Computed properties of Cu4AuAgSn4 (Pm)

Cu4AuAgSn4 was built from Pd4AuAgSn4 (Pm; itself made from Pd2AuSn2 by substitution) by replacing Pd by Cu.

How was it computed?
We optimised the atoms and lattice with plane-wave LDA in GPAW, keeping the symmetry. For comparison we relaxed it with the machine-learned potential SevenNet-l3i5.

Computing times, on virtual CPUs of a shared server
Method | k-points | One run
LDA (GPAW) | 6×7×4 | 2.6 min on 6 CPUs
r2SCAN (VASP) | 6×7×4 | not given
SevenNet-l3i5 | n/a | under 1 s on 1 CPU
One run is the wall time to compute the 10-atom cell from scratch, at fixed geometry with those k-points, plus any analysis of its bands, orbitals and charges, which differs between methods.

The density of states is a broadened average over interpolated bands, and can be 20% or more from the value at the Fermi level itself. The k-mesh alone can make changes of about 3% in the density of states, so its trend here is hardly resolved.

Where are the atoms?
Monoclinic, Pm (No. 6), with a = 5.303 Å, b = 4.426 Å, c = 7.502 Å, β = 90.8°
Cu 1a (0.221, 0, 0.839), 1b (0.502, 1/2, 0.660), 1b (0.247, 1/2, 0.336), 1a (0.490, 0, 0.166)
Ag 1b (0.996, 1/2, 0.670)
Sn 1a (0.728, 0, 0.829), 1b (0.298, 1/2, 0.998), 1b (0.745, 1/2, 0.331), 1a (0.288, 0, 0.502)
Au 1a (0.985, 0, 0.168)

What is known of its stability?
At 0 K, SevenNet-l3i5 finds a vibration that is very soft or unstable.

What does the calculation predict?
Property | LDA | SevenNet-l3i5
Formation energy (eV/atom) | 0.010 | 0.012
Volume per atom (Å³) | 17.61 | 19.14
Density of states at E_F (states/eV per atom) | 0.35 | n/a

It has no band gap in LDA.